Relaxed structures: MgZn5Te6

In MgZn5Te6, one Zn atom in 15 (site 2 of 5) was replaced by Al, Ga or Au. All runs used one cell of 36 atoms, in which the atoms and the lattice relaxed.

Al substituting for Zn (site 2 of 5) in MgZn5Te6 (P3m1), 1 in 15, spin-polarized, relaxed in r2SCAN (VASP):
{"group": "P31m", "cell": {"a": 7.588, "c": 21.463}, "sites": [["Al", "1a", 0, 0, 0.3371], ["Mg", "3c", 0, 0.3333, 0.1657], ["Te", "1a", 0, 0, 0.1179], ["Te", "1a", 0, 0, 0.4625], ["Te", "1a", 0, 0, 0.7907], ["Te", "2b", "1/3", "2/3", 0.118], ["Te", "2b", "1/3", "2/3", 0.4635], ["Te", "2b", "1/3", "2/3", 0.7904], ["Te", "3c", 0, 0.3328, 0.6266], ["Te", "3c", 0, 0.3336, 0.9544], ["Te", "3c", 0, 0.3393, 0.2978], ["Zn", "1a", 0, 0, 0.6671], ["Zn", "1a", 0, 0, 0.9931], ["Zn", "2b", "1/3", "2/3", 0.3415], ["Zn", "2b", "1/3", "2/3", 0.6669], ["Zn", "2b", "1/3", "2/3", 0.9934], ["Zn", "3c", 0, 0.3335, 0.8303], ["Zn", "3c", 0, 0.3361, 0.5033]]}

Al substituting for Zn (site 2 of 5) in MgZn5Te6 (P3m1), 1 in 15, spin-polarized, relaxed in PBEsol (VASP):
{"group": "P31m", "cell": {"a": 7.541, "c": 21.309}, "sites": [["Al", "1a", 0, 0, 0.3381], ["Mg", "3c", 0, 0.3329, 0.1657], ["Te", "1a", 0, 0, 0.1164], ["Te", "1a", 0, 0, 0.4638], ["Te", "1a", 0, 0, 0.7908], ["Te", "2b", "1/3", "2/3", 0.1169], ["Te", "2b", "1/3", "2/3", 0.4645], ["Te", "2b", "1/3", "2/3", 0.7903], ["Te", "3c", 0, 0.3326, 0.6272], ["Te", "3c", 0, 0.3338, 0.9537], ["Te", "3c", 0, 0.3395, 0.2987], ["Zn", "1a", 0, 0, 0.6674], ["Zn", "1a", 0, 0, 0.9915], ["Zn", "2b", "1/3", "2/3", 0.3424], ["Zn", "2b", "1/3", "2/3", 0.6667], ["Zn", "2b", "1/3", "2/3", 0.9921], ["Zn", "3c", 0, 0.3337, 0.8295], ["Zn", "3c", 0, 0.336, 0.504]]}

Ga substituting for Zn (site 2 of 5) in MgZn5Te6 (P3m1), 1 in 15, relaxed in r2SCAN (VASP):
{"group": "P31m", "cell": {"a": 7.564, "c": 21.589}, "sites": [["Ga", "1a", 0, 0, 0.3364], ["Mg", "3c", 0, 0.3359, 0.1661], ["Te", "1a", 0, 0, 0.1186], ["Te", "1a", 0, 0, 0.4656], ["Te", "1a", 0, 0, 0.7902], ["Te", "2b", "1/3", "2/3", 0.1165], ["Te", "2b", "1/3", "2/3", 0.4627], ["Te", "2b", "1/3", "2/3", 0.7907], ["Te", "3c", 0, 0.3328, 0.9541], ["Te", "3c", 0, 0.334, 0.6269], ["Te", "3c", 0, 0.3497, 0.2958], ["Zn", "1a", 0, 0, 0.6671], ["Zn", "1a", 0, 0, 0.9951], ["Zn", "2b", "1/3", "2/3", 0.34], ["Zn", "2b", "1/3", "2/3", 0.6676], ["Zn", "2b", "1/3", "2/3", 0.994], ["Zn", "3c", 0, 0.3328, 0.8311], ["Zn", "3c", 0, 0.3353, 0.5039]]}

Ga substituting for Zn (site 2 of 5) in MgZn5Te6 (P3m1), 1 in 15, relaxed in PBEsol (VASP):
{"group": "P31m", "cell": {"a": 7.507, "c": 21.478}, "sites": [["Ga", "1a", 0, 0, 0.3369], ["Mg", "3c", 0, 0.3361, 0.1664], ["Te", "1a", 0, 0, 0.1175], ["Te", "1a", 0, 0, 0.4655], ["Te", "1a", 0, 0, 0.7897], ["Te", "2b", "1/3", "2/3", 0.1152], ["Te", "2b", "1/3", "2/3", 0.4638], ["Te", "2b", "1/3", "2/3", 0.7904], ["Te", "3c", 0, 0.3325, 0.9533], ["Te", "3c", 0, 0.3339, 0.6271], ["Te", "3c", 0, 0.3487, 0.2969], ["Zn", "1a", 0, 0, 0.6669], ["Zn", "1a", 0, 0, 0.9945], ["Zn", "2b", "1/3", "2/3", 0.3417], ["Zn", "2b", "1/3", "2/3", 0.6677], ["Zn", "2b", "1/3", "2/3", 0.9928], ["Zn", "3c", 0, 0.3327, 0.8304], ["Zn", "3c", 0, 0.3348, 0.5045]]}

Au substituting for Zn (site 2 of 5) in MgZn5Te6 (P3m1), 1 in 15, spin-polarized, relaxed in r2SCAN (VASP):
{"group": "P31m", "cell": {"a": 7.532, "c": 21.577}, "sites": [["Au", "1a", 0, 0, 0.3355], ["Mg", "3c", 0, 0.3348, 0.1673], ["Te", "1a", 0, 0, 0.118], ["Te", "1a", 0, 0, 0.4632], ["Te", "1a", 0, 0, 0.7903], ["Te", "2b", "1/3", "2/3", 0.1167], ["Te", "2b", "1/3", "2/3", 0.4628], ["Te", "2b", "1/3", "2/3", 0.7904], ["Te", "3c", 0, 0.333, 0.954], ["Te", "3c", 0, 0.3336, 0.6268], ["Te", "3c", 0, 0.3432, 0.2967], ["Zn", "1a", 0, 0, 0.6672], ["Zn", "1a", 0, 0, 0.9952], ["Zn", "2b", "1/3", "2/3", 0.3399], ["Zn", "2b", "1/3", "2/3", 0.6673], ["Zn", "2b", "1/3", "2/3", 0.9944], ["Zn", "3c", 0, 0.3308, 0.5033], ["Zn", "3c", 0, 0.333, 0.8311]]}

Au substituting for Zn (site 2 of 5) in MgZn5Te6 (P3m1), 1 in 15, spin-polarized, relaxed in PBEsol (VASP):
{"group": "P31m", "cell": {"a": 7.472, "c": 21.465}, "sites": [["Au", "1a", 0, 0, 0.3362], ["Mg", "3c", 0, 0.3355, 0.1681], ["Te", "1a", 0, 0, 0.1175], ["Te", "1a", 0, 0, 0.4631], ["Te", "1a", 0, 0, 0.7898], ["Te", "2b", "1/3", "2/3", 0.1155], ["Te", "2b", "1/3", "2/3", 0.4632], ["Te", "2b", "1/3", "2/3", 0.7902], ["Te", "3c", 0, 0.3326, 0.9534], ["Te", "3c", 0, 0.3338, 0.6267], ["Te", "3c", 0, 0.3427, 0.2978], ["Zn", "1a", 0, 0, 0.6668], ["Zn", "1a", 0, 0, 0.9954], ["Zn", "2b", "1/3", "2/3", 0.3405], ["Zn", "2b", "1/3", "2/3", 0.6673], ["Zn", "2b", "1/3", "2/3", 0.9936], ["Zn", "3c", 0, 0.3309, 0.5034], ["Zn", "3c", 0, 0.3329, 0.8309]]}
